Relaxed structures: ZnSnO3

Biaxial strain was applied to ZnSnO3 in the (11-20) plane. Positive strain is tensile. The atoms and the rest of the lattice relaxed, so that the only stress is the imposed one.

ZnSnO3 (R3c), relaxed in BLYP (VASP):
{"group": "R3c", "cell": {"a": 5.404, "c": 14.414}, "sites": [["O", "18b", 0.035, 0.3565, 0.2877], ["Sn", "6a", 0, 0, 0.2175], ["Zn", "6a", 0, 0, 0.4975]]}

ZnSnO3 (R3c), +1% biaxial strain in the (11-20) plane, relaxed in r2SCAN (our DFT code):
{"group": "Cc", "cell": {"a": 9.219, "b": 5.225, "c": 5.632, "beta": 123.07}, "sites": [["O", "4a", 0.1234, 0.0544, 0.6395], ["O", "4a", 0.2844, 0.3922, 0.1387], ["O", "4a", 0.4804, 0.0886, 0.6372], ["Sn", "4a", 0.0325, 0.2495, 0.8491], ["Zn", "4a", 0.2511, 0.2485, 0.5009]]}

ZnSnO3 (R3c), +1% biaxial strain in the (11-20) plane, relaxed in PBEsol (our DFT code):
{"group": "Cc", "cell": {"a": 9.234, "b": 5.232, "c": 5.632, "beta": 123.13}, "sites": [["O", "4a", 0.1256, 0.0535, 0.6412], ["O", "4a", 0.2838, 0.394, 0.1406], ["O", "4a", 0.4806, 0.0915, 0.639], ["Sn", "4a", 0.0317, 0.2495, 0.8469], ["Zn", "4a", 0.25, 0.2486, 0.4976]]}

ZnSnO3 (R3c), +1% biaxial strain in the (11-20) plane, relaxed in BLYP (VASP):
{"group": "Cc", "cell": {"a": 9.455, "b": 5.362, "c": 5.786, "beta": 123.0}, "sites": [["O", "4a", 0.123, 0.0543, 0.6377], ["O", "4a", 0.284, 0.3931, 0.1362], ["O", "4a", 0.479, 0.0882, 0.6349], ["Sn", "4a", 0.0323, 0.2497, 0.8485], ["Zn", "4a", 0.2534, 0.2483, 0.5081]]}

ZnSnO3 (R3c), +2% biaxial strain in the (11-20) plane, relaxed in r2SCAN (our DFT code):
{"group": "Cc", "cell": {"a": 9.31, "b": 5.181, "c": 5.688, "beta": 123.07}, "sites": [["O", "4a", 0.1234, 0.0549, 0.6404], ["O", "4a", 0.2845, 0.3918, 0.1387], ["O", "4a", 0.4799, 0.088, 0.6357], ["Sn", "4a", 0.0323, 0.2491, 0.8503], ["Zn", "4a", 0.2517, 0.2469, 0.5003]]}

ZnSnO3 (R3c), +2% biaxial strain in the (11-20) plane, relaxed in PBEsol (our DFT code):
{"group": "Cc", "cell": {"a": 9.325, "b": 5.187, "c": 5.688, "beta": 123.13}, "sites": [["O", "4a", 0.1256, 0.0541, 0.6422], ["O", "4a", 0.2838, 0.3937, 0.1407], ["O", "4a", 0.4801, 0.0911, 0.6376], ["Sn", "4a", 0.0316, 0.249, 0.8482], ["Zn", "4a", 0.2506, 0.2471, 0.4967]]}

ZnSnO3 (R3c), +2% biaxial strain in the (11-20) plane, relaxed in BLYP (VASP):
{"group": "Cc", "cell": {"a": 9.548, "b": 5.322, "c": 5.844, "beta": 123.0}, "sites": [["O", "4a", 0.1231, 0.0541, 0.6387], ["O", "4a", 0.284, 0.3932, 0.1354], ["O", "4a", 0.4782, 0.0873, 0.6329], ["Sn", "4a", 0.0321, 0.2494, 0.8495], ["Zn", "4a", 0.2544, 0.2464, 0.5089]]}

ZnSnO3 (R3c), +3% biaxial strain in the (11-20) plane, relaxed in r2SCAN (our DFT code):
{"group": "Cc", "cell": {"a": 9.402, "b": 5.136, "c": 5.744, "beta": 123.07}, "sites": [["O", "4a", 0.1235, 0.0552, 0.6417], ["O", "4a", 0.2845, 0.3917, 0.1387], ["O", "4a", 0.4793, 0.0874, 0.6341], ["Sn", "4a", 0.0321, 0.2487, 0.8514], ["Zn", "4a", 0.2523, 0.2453, 0.4995]]}

ZnSnO3 (R3c), +3% biaxial strain in the (11-20) plane, relaxed in PBEsol (our DFT code):
{"group": "Cc", "cell": {"a": 9.416, "b": 5.141, "c": 5.744, "beta": 123.13}, "sites": [["O", "4a", 0.1258, 0.0545, 0.6435], ["O", "4a", 0.2839, 0.3935, 0.1408], ["O", "4a", 0.4796, 0.0906, 0.6362], ["Sn", "4a", 0.0314, 0.2485, 0.8494], ["Zn", "4a", 0.2512, 0.2456, 0.4955]]}

ZnSnO3 (R3c), +3% biaxial strain in the (11-20) plane, relaxed in BLYP (VASP):
{"group": "Cc", "cell": {"a": 9.642, "b": 5.281, "c": 5.901, "beta": 123.0}, "sites": [["O", "4a", 0.1233, 0.0536, 0.6399], ["O", "4a", 0.284, 0.3935, 0.1347], ["O", "4a", 0.4773, 0.0861, 0.6308], ["Sn", "4a", 0.0319, 0.2491, 0.8505], ["Zn", "4a", 0.2553, 0.2445, 0.5094]]}

ZnSnO3 (R3c), +3% biaxial strain in the (11-20) plane, relaxed in r2SCAN+D3(BJ)-ATM (our DFT code):
{"group": "Cc", "cell": {"a": 9.386, "b": 5.126, "c": 5.731, "beta": 123.09}, "sites": [["O", "4a", 0.1237, 0.0554, 0.6418], ["O", "4a", 0.2845, 0.3917, 0.1392], ["O", "4a", 0.4794, 0.0878, 0.6345], ["Sn", "4a", 0.032, 0.2486, 0.8513], ["Zn", "4a", 0.2521, 0.2454, 0.4986]]}

ZnSnO3 (R3c), +3% biaxial strain in the (11-20) plane, other dimensions held, relaxed in r2SCAN (our DFT code):
{"group": "Cc", "cell": {"a": 9.402, "b": 5.27, "c": 5.744, "beta": 123.07}, "sites": [["O", "4a", 0.122, 0.0542, 0.6386], ["O", "4a", 0.2846, 0.3915, 0.1361], ["O", "4a", 0.4792, 0.0858, 0.6338], ["Sn", "4a", 0.0328, 0.2494, 0.851], ["Zn", "4a", 0.2532, 0.2471, 0.5059]]}

ZnSnO3 (R3c), +3% biaxial strain in the (11-20) plane, other dimensions held, relaxed in PBEsol (our DFT code):
{"group": "Cc", "cell": {"a": 9.416, "b": 5.278, "c": 5.744, "beta": 123.13}, "sites": [["O", "4a", 0.1244, 0.0532, 0.6408], ["O", "4a", 0.284, 0.3935, 0.1383], ["O", "4a", 0.4796, 0.0891, 0.6362], ["Sn", "4a", 0.0321, 0.2493, 0.8491], ["Zn", "4a", 0.2516, 0.2474, 0.501]]}

ZnSnO3 (R3c), +3% biaxial strain in the (11-20) plane, other dimensions held, relaxed in BLYP (VASP):
{"group": "Cc", "cell": {"a": 9.642, "b": 5.405, "c": 5.901, "beta": 123.0}, "sites": [["O", "4a", 0.1207, 0.055, 0.6339], ["O", "4a", 0.284, 0.3932, 0.1301], ["O", "4a", 0.476, 0.0843, 0.6284], ["Sn", "4a", 0.0327, 0.2497, 0.8504], ["Zn", "4a", 0.2584, 0.2463, 0.5225]]}
